Relaxed structures: Ni2CuIn

Films of Ni2CuIn with (100) faces were cut to different thicknesses. Each has the bulk's composition, and bare surfaces. Indices refer to the conventional cell of the ordered crystal (I4/mmm). On the tetragonal axes of the simpler crystal in which Cu and In aren't told apart, (100) is of the type {110}. The in-plane lattice was held at the bulk's, and all atoms relaxed.

Ni2CuIn (I4/mmm), relaxed in PBEsol (VASP):
{"group": "I4/mmm", "cell": {"a": 3.845, "c": 6.911}, "sites": [["Cu", "2a", 0, 0, 0], ["In", "2b", 0, 0, 0.5], ["Ni", "4d", 0, 0.5, 0.25]]}

Ni2CuIn (I4/mmm), relaxed in optB88-vdW (SIESTA):
{"group": "I4/mmm", "cell": {"a": 3.969, "c": 6.884}, "sites": [["Cu", "2a", 0, 0, 0], ["In", "2b", 0, 0, 0.5], ["Ni", "4d", 0, 0.5, 0.25]]}

The (100) surface of Ni2CuIn (I4/mmm), 3.8 Å film, relaxed in r2SCAN (VASP):
8
Lattice="6.8936 0 0 0 3.877 0 0 0 14.9228" pbc="T T F"
In 0 1.938 6.146
Cu 3.447 1.938 6.6
Ni 1.823 0 6.74
Ni 5.07 0 6.74
Ni 1.624 1.938 8.183
Ni 5.27 1.938 8.183
Cu 0 0 8.322
In 3.447 0 8.777

The (100) surface of Ni2CuIn (I4/mmm), 3.8 Å film, relaxed in PBEsol (VASP):
8
Lattice="6.9106 0 0 0 3.8453 0 0 0 14.9228" pbc="T T F"
In 0 1.923 6.168
Cu 3.455 1.923 6.6
Ni 1.82 0 6.737
Ni 5.091 0 6.737
Ni 1.635 1.923 8.186
Ni 5.275 1.923 8.186
Cu 0 0 8.323
In 3.455 0 8.755

The (100) surface of Ni2CuIn (I4/mmm), 3.8 Å film, relaxed in optB88-vdW (SIESTA):
8
Lattice="6.8852 0 0 0 3.9691 0 0 0 14.9228" pbc="T T F"
In 0 1.985 5.741
Cu 3.443 1.985 6.769
Ni 2.067 0 6.881
Ni 4.819 0 6.881
Ni 1.376 1.985 8.042
Ni 5.509 1.985 8.042
Cu 0 0 8.154
In 3.443 0 9.182

The (100) surface of Ni2CuIn (I4/mmm), 5.8 Å film, relaxed in r2SCAN (VASP):
12
Lattice="6.8936 0 0 0 3.877 0 0 0 16.8455" pbc="T T F"
In 0 1.938 6.276
Cu 3.447 1.938 6.569
Ni 1.669 0 6.665
Ni 5.225 0 6.665
Cu 0 0 8.423
In 3.447 0 8.423
Ni 1.638 1.938 8.423
Ni 5.256 1.938 8.423
Ni 1.669 0 10.181
Ni 5.225 0 10.181
Cu 3.447 1.938 10.277
In 0 1.938 10.57

The (100) surface of Ni2CuIn (I4/mmm), 5.8 Å film, relaxed in PBEsol (VASP):
12
Lattice="6.9106 0 0 0 3.8453 0 0 0 16.8455" pbc="T T F"
In 0 1.923 6.291
Cu 3.455 1.923 6.577
Ni 1.679 0 6.678
Ni 5.231 0 6.678
Cu 0 0 8.423
In 3.455 0 8.423
Ni 1.643 1.923 8.423
Ni 5.268 1.923 8.423
Ni 1.679 0 10.168
Ni 5.231 0 10.168
Cu 3.455 1.923 10.268
In 0 1.923 10.554

The (100) surface of Ni2CuIn (I4/mmm), 5.8 Å film, relaxed in optB88-vdW (SIESTA):
12
Lattice="6.8852 0 0 0 3.9691 0 0 0 16.8455" pbc="T T F"
In 0 1.985 6.129
Cu 3.443 1.985 6.508
Ni 1.647 0 6.632
Ni 5.238 0 6.632
Cu 0 0 8.423
In 3.443 0 8.423
Ni 1.594 1.985 8.423
Ni 5.291 1.985 8.423
Ni 1.647 0 10.214
Ni 5.238 0 10.214
Cu 3.443 1.985 10.338
In 0 1.985 10.717

The (100) surface of Ni2CuIn (I4/mmm), 7.7 Å film, relaxed in r2SCAN (VASP):
16
Lattice="6.8936 0 0 0 3.877 0 0 0 18.7683" pbc="T T F"
In 0 1.938 6.246
Cu 3.447 1.938 6.549
Ni 1.715 0 6.645
Ni 5.178 0 6.645
Ni 1.692 1.938 8.343
Ni 5.202 1.938 8.343
Cu 0 0 8.401
In 3.447 0 8.493
In 0 1.938 10.275
Ni 1.755 0 10.425
Ni 5.139 0 10.425
Cu 3.447 1.938 10.367
Ni 1.731 1.938 12.124
Ni 5.162 1.938 12.124
Cu 0 0 12.22
In 3.447 0 12.522

The (100) surface of Ni2CuIn (I4/mmm), 7.7 Å film, relaxed in PBEsol (VASP):
16
Lattice="6.9106 0 0 0 3.8453 0 0 0 18.7683" pbc="T T F"
In 0 1.923 6.27
Cu 3.455 1.923 6.563
Ni 1.723 0 6.665
Ni 5.187 0 6.665
Cu 0 0 8.406
Ni 1.698 1.923 8.353
Ni 5.213 1.923 8.353
In 3.455 0 8.499
In 0 1.923 10.269
Ni 1.757 0 10.415
Ni 5.153 0 10.415
Cu 3.455 1.923 10.362
Ni 1.732 1.923 12.103
Ni 5.178 1.923 12.103
Cu 0 0 12.205
In 3.455 0 12.498

The (100) surface of Ni2CuIn (I4/mmm), 7.7 Å film, relaxed in optB88-vdW (SIESTA):
16
Lattice="6.8852 0 0 0 3.9691 0 0 0 18.7683" pbc="T T F"
In 0 1.985 6.071
Cu 3.443 1.985 6.452
Ni 1.706 0 6.591
Ni 5.179 0 6.591
Ni 1.675 1.985 8.27
Ni 5.211 1.985 8.27
Cu 0 0 8.382
In 3.443 0 8.498
In 0 1.985 10.27
Cu 3.443 1.985 10.386
Ni 1.768 0 10.498
Ni 5.117 0 10.498
Ni 1.737 1.985 12.177
Ni 5.148 1.985 12.177
Cu 0 0 12.316
In 3.443 0 12.698
